Relaxed structures: MoCo3

In MoCo3, one Mo atom in 6 was replaced by Y or Rh. All runs used one cell of 24 atoms, in which the atoms and the lattice relaxed.

Y substituting for Mo in MoCo3 (P63/mmc), 1 in 6, spin-polarized, relaxed in PBEsol:
{"group": "R32", "cell": {"a": 8.802, "c": 12.207}, "sites": [["Co", "9d", 0, 0.5041, 0], ["Co", "9e", 0, 0.831, 0.5], ["Co", "18f", 0.0022, 0.8216, 0.1712], ["Co", "18f", 0.0096, 0.5103, 0.3323], ["Mo", "6c", 0, 0, 0.3309], ["Mo", "9e", 0, 0.3358, 0.5], ["Y", "3a", 0, 0, 0]]}

Rh substituting for Mo in MoCo3 (P63/mmc), 1 in 6, spin-polarized, relaxed in PBEsol:
{"group": "R32", "cell": {"a": 8.731, "c": 12.1}, "sites": [["Co", "9d", 0, 0.5054, 0], ["Co", "9e", 0, 0.8282, 0.5], ["Co", "18f", 0.0001, 0.8308, 0.1663], ["Co", "18f", 0.0008, 0.5054, 0.3339], ["Mo", "6c", 0, 0, 0.3342], ["Mo", "9e", 0, 0.3322, 0.5], ["Rh", "3a", 0, 0, 0]]}
